Relaxed structures: SiO2

Biaxial strain was applied to SiO2 in the (110) plane. Positive strain is tensile. The atoms and the rest of the lattice relaxed, so that the only stress is the imposed one.

SiO2 (P41212), relaxed in BEEF-vdW (VASP):
{"group": "P4_12_12", "cell": {"a": 5.006, "c": 6.93}, "sites": [["O", "8b", 0.1122, 0.7625, 0.4333], ["Si", "4a", 0.1961, 0.1961, 0]]}

SiO2 (P41212), -1% biaxial strain in the (110) plane, relaxed in HSE06 (our DFT code):
{"group": "C222_1", "cell": {"a": 7.093, "b": 7.159, "c": 7.012}, "sites": [["O", "8c", 0.0729, 0.3327, 0.5757], ["O", "8c", 0.168, 0.0738, 0.8256], ["Si", "4a", 0.2047, 0.5, 0.5], ["Si", "4b", 0, 0.2055, 0.75]]}

SiO2 (P41212), -1% biaxial strain in the (110) plane, relaxed in PBEsol (our DFT code):
{"group": "C222_1", "cell": {"a": 7.045, "b": 7.108, "c": 6.946}, "sites": [["O", "8c", 0.0648, 0.3273, 0.5687], ["O", "8c", 0.1735, 0.0658, 0.8185], ["Si", "4a", 0.1985, 0.5, 0.5], ["Si", "4b", 0, 0.1994, 0.75]]}

SiO2 (P41212), -1% biaxial strain in the (110) plane, relaxed in r2SCAN (our DFT code):
{"group": "C222_1", "cell": {"a": 6.976, "b": 7.041, "c": 6.852}, "sites": [["O", "8c", 0.0604, 0.3244, 0.5656], ["O", "8c", 0.1764, 0.0615, 0.8155], ["Si", "4a", 0.1941, 0.5, 0.5], ["Si", "4b", 0, 0.1951, 0.75]]}

SiO2 (P41212), -1% biaxial strain in the (110) plane, relaxed in BEEF-vdW (VASP):
{"group": "C222_1", "cell": {"a": 7.009, "b": 7.088, "c": 6.861}, "sites": [["O", "8c", 0.0586, 0.3234, 0.5638], ["O", "8c", 0.1775, 0.0599, 0.8136], ["Si", "4a", 0.1926, 0.5, 0.5], ["Si", "4b", 0, 0.1938, 0.75]]}

SiO2 (P41212), +1% biaxial strain in the (110) plane, relaxed in HSE06 (our DFT code):
{"group": "C222_1", "cell": {"a": 7.172, "b": 7.236, "c": 7.154}, "sites": [["O", "8c", 0.0824, 0.1607, 0.9159], ["O", "8c", 0.1613, 0.4169, 0.666], ["Si", "4a", 0.2128, 0, 0], ["Si", "4b", 0, 0.2866, 0.75]]}

SiO2 (P41212), +1% biaxial strain in the (110) plane, relaxed in PBEsol (our DFT code):
{"group": "C222_1", "cell": {"a": 7.126, "b": 7.187, "c": 7.087}, "sites": [["O", "8c", 0.0735, 0.167, 0.9239], ["O", "8c", 0.1676, 0.4257, 0.674], ["Si", "4a", 0.2058, 0, 0], ["Si", "4b", 0, 0.2934, 0.75]]}

SiO2 (P41212), +1% biaxial strain in the (110) plane, relaxed in r2SCAN (our DFT code):
{"group": "C222_1", "cell": {"a": 7.054, "b": 7.117, "c": 6.99}, "sites": [["O", "8c", 0.0686, 0.1703, 0.9275], ["O", "8c", 0.171, 0.4305, 0.6776], ["Si", "4a", 0.201, 0, 0], ["Si", "4b", 0, 0.2981, 0.75]]}

SiO2 (P41212), +1% biaxial strain in the (110) plane, relaxed in BEEF-vdW (VASP):
{"group": "C222_1", "cell": {"a": 7.075, "b": 7.15, "c": 6.999}, "sites": [["O", "8c", 0.0657, 0.1721, 0.93], ["O", "8c", 0.173, 0.4332, 0.6801], ["Si", "4a", 0.1987, 0, 0], ["Si", "4b", 0, 0.3003, 0.75]]}

SiO2 (P41212), +2% biaxial strain in the (110) plane, relaxed in HSE06 (our DFT code):
{"group": "C222_1", "cell": {"a": 7.181, "b": 7.308, "c": 7.225}, "sites": [["O", "8c", 0.0874, 0.1566, 0.9111], ["O", "8c", 0.1576, 0.4113, 0.6612], ["Si", "4a", 0.217, 0, 0], ["Si", "4b", 0, 0.2818, 0.75]]}

SiO2 (P41212), +2% biaxial strain in the (110) plane, relaxed in PBEsol (our DFT code):
{"group": "C222_1", "cell": {"a": 7.137, "b": 7.258, "c": 7.157}, "sites": [["O", "8c", 0.0779, 0.1634, 0.9197], ["O", "8c", 0.1646, 0.4206, 0.6699], ["Si", "4a", 0.2095, 0, 0], ["Si", "4b", 0, 0.2892, 0.75]]}

SiO2 (P41212), +2% biaxial strain in the (110) plane, relaxed in r2SCAN (our DFT code):
{"group": "C222_1", "cell": {"a": 7.065, "b": 7.187, "c": 7.059}, "sites": [["O", "8c", 0.0726, 0.167, 0.9237], ["O", "8c", 0.1683, 0.4257, 0.6739], ["Si", "4a", 0.2045, 0, 0], ["Si", "4b", 0, 0.294, 0.75]]}

SiO2 (P41212), +2% biaxial strain in the (110) plane, relaxed in BEEF-vdW (VASP):
{"group": "C222_1", "cell": {"a": 7.072, "b": 7.221, "c": 7.069}, "sites": [["O", "8c", 0.069, 0.1692, 0.9266], ["O", "8c", 0.1708, 0.4289, 0.6769], ["Si", "4a", 0.2015, 0, 0], ["Si", "4b", 0, 0.2966, 0.75]]}

SiO2 (P41212), +2% biaxial strain in the (110) plane, other dimensions held, relaxed in HSE06 (our DFT code):
{"group": "C222_1", "cell": {"a": 7.165, "b": 7.308, "c": 7.225}, "sites": [["O", "8c", 0.0868, 0.157, 0.9116], ["O", "8c", 0.1582, 0.4119, 0.6617], ["Si", "4a", 0.2164, 0, 0], ["Si", "4b", 0, 0.2823, 0.75]]}

SiO2 (P41212), +2% biaxial strain in the (110) plane, other dimensions held, relaxed in PBEsol (our DFT code):
{"group": "C222_1", "cell": {"a": 7.116, "b": 7.258, "c": 7.157}, "sites": [["O", "8c", 0.0771, 0.1638, 0.9202], ["O", "8c", 0.1652, 0.4212, 0.6704], ["Si", "4a", 0.2088, 0, 0], ["Si", "4b", 0, 0.2896, 0.75]]}

SiO2 (P41212), +2% biaxial strain in the (110) plane, other dimensions held, relaxed in r2SCAN (our DFT code):
{"group": "C222_1", "cell": {"a": 7.046, "b": 7.187, "c": 7.059}, "sites": [["O", "8c", 0.0719, 0.1673, 0.924], ["O", "8c", 0.1688, 0.4262, 0.6743], ["Si", "4a", 0.2038, 0, 0], ["Si", "4b", 0, 0.2944, 0.75]]}

SiO2 (P41212), +2% biaxial strain in the (110) plane, other dimensions held, relaxed in BEEF-vdW (VASP):
{"group": "C222_1", "cell": {"a": 7.08, "b": 7.221, "c": 7.069}, "sites": [["O", "8c", 0.0693, 0.1691, 0.9264], ["O", "8c", 0.1706, 0.4288, 0.6767], ["Si", "4a", 0.2017, 0, 0], ["Si", "4b", 0, 0.2965, 0.75]]}
